Relaxed structures: Sn

Films of Sn with (001) faces were cut to different thicknesses. Each has the bulk's composition, and bare surfaces. The in-plane lattice was held at the bulk's, and all atoms relaxed.

The (001) surface of Sn (I41/amd), 4.0 Å film, relaxed in r2SCAN (VASP):
5
Lattice="5.876 0 0 0 5.876 0 0 0 16.1635" pbc="T T F"
Sn 2.938 2.938 6.59
Sn 0 0 8.082
Sn 2.938 0 8.081
Sn 0 2.938 8.082
Sn 2.938 2.938 9.574

The (001) surface of Sn (I41/amd), 4.0 Å film, relaxed in PBEsol (GPAW):
5
Lattice="5.8155 0 0 0 5.8155 0 0 0 16.1635" pbc="T T F"
Sn 2.908 2.908 6.596
Sn 0 0 8.082
Sn 2.908 0 8.081
Sn 0 2.908 8.083
Sn 2.908 2.908 9.568

The (001) surface of Sn (I41/amd), 6.3 Å film, relaxed in r2SCAN (VASP):
8
Lattice="5.876 0 0 0 5.876 0 0 0 18.5361" pbc="T T F"
Sn 0 2.938 7.372
Sn 2.938 2.938 7.373
Sn 0 0 8.218
Sn 2.938 0 8.217
Sn 0 2.938 10.318
Sn 2.938 2.938 10.319
Sn 0 0 11.164
Sn 2.938 0 11.163

The (001) surface of Sn (I41/amd), 6.3 Å film, relaxed in PBEsol (GPAW):
8
Lattice="5.8155 0 0 0 5.8155 0 0 0 18.5361" pbc="T T F"
Sn 0 2.908 7.373
Sn 2.908 2.908 7.364
Sn 0 0 8.229
Sn 2.908 0 8.237
Sn 0 2.908 10.307
Sn 2.908 2.908 10.299
Sn 0 0 11.163
Sn 2.908 0 11.172

The (001) surface of Sn (I41/amd), 8.7 Å film, relaxed in r2SCAN (VASP):
11
Lattice="5.876 0 0 0 5.876 0 0 0 20.9087" pbc="T T F"
Sn 2.938 2.938 6.752
Sn 0 2.938 7.433
Sn 0 0 8.233
Sn 2.938 0 8.846
Sn 2.938 2.938 9.693
Sn 0 2.938 10.454
Sn 0 0 11.216
Sn 2.938 0 12.062
Sn 2.938 2.938 12.676
Sn 0 2.938 13.476
Sn 0 0 14.157

The (001) surface of Sn (I41/amd), 8.7 Å film, relaxed in PBEsol (GPAW):
11
Lattice="5.8155 0 0 0 5.8155 0 0 0 20.9087" pbc="T T F"
Sn 2.908 2.908 6.826
Sn 0 2.908 7.421
Sn 0 0 8.186
Sn 2.908 0 8.83
Sn 2.908 2.908 9.76
Sn 0 2.908 10.454
Sn 0 0 11.149
Sn 2.908 0 12.078
Sn 2.908 2.908 12.722
Sn 0 2.908 13.488
Sn 0 0 14.083

The (001) surface of Sn (I41/amd), 11.1 Å film, relaxed in r2SCAN (VASP):
14
Lattice="5.876 0 0 0 5.876 0 0 0 23.2813" pbc="T T F"
Sn 2.938 2.938 7.045
Sn 0 2.938 7.203
Sn 2.938 0 8.135
Sn 0 0 8.706
Sn 0 2.938 10.147
Sn 2.938 2.938 10.051
Sn 2.938 0 11.304
Sn 0 0 11.977
Sn 2.938 2.938 13.134
Sn 0 2.938 13.231
Sn 2.938 0 14.575
Sn 0 0 15.146
Sn 2.938 2.938 16.078
Sn 0 2.938 16.236

The (001) surface of Sn (I41/amd), 11.1 Å film, relaxed in PBEsol (GPAW):
14
Lattice="5.8155 0 0 0 5.8155 0 0 0 23.2813" pbc="T T F"
Sn 2.908 2.908 6.96
Sn 0 2.908 7.338
Sn 2.908 0 8.109
Sn 0 0 8.792
Sn 2.908 2.908 9.944
Sn 0 2.908 10.287
Sn 2.908 0 11.256
Sn 0 0 12.025
Sn 2.908 2.908 12.994
Sn 0 2.908 13.337
Sn 2.908 0 14.489
Sn 0 0 15.172
Sn 2.908 2.908 15.943
Sn 0 2.908 16.321
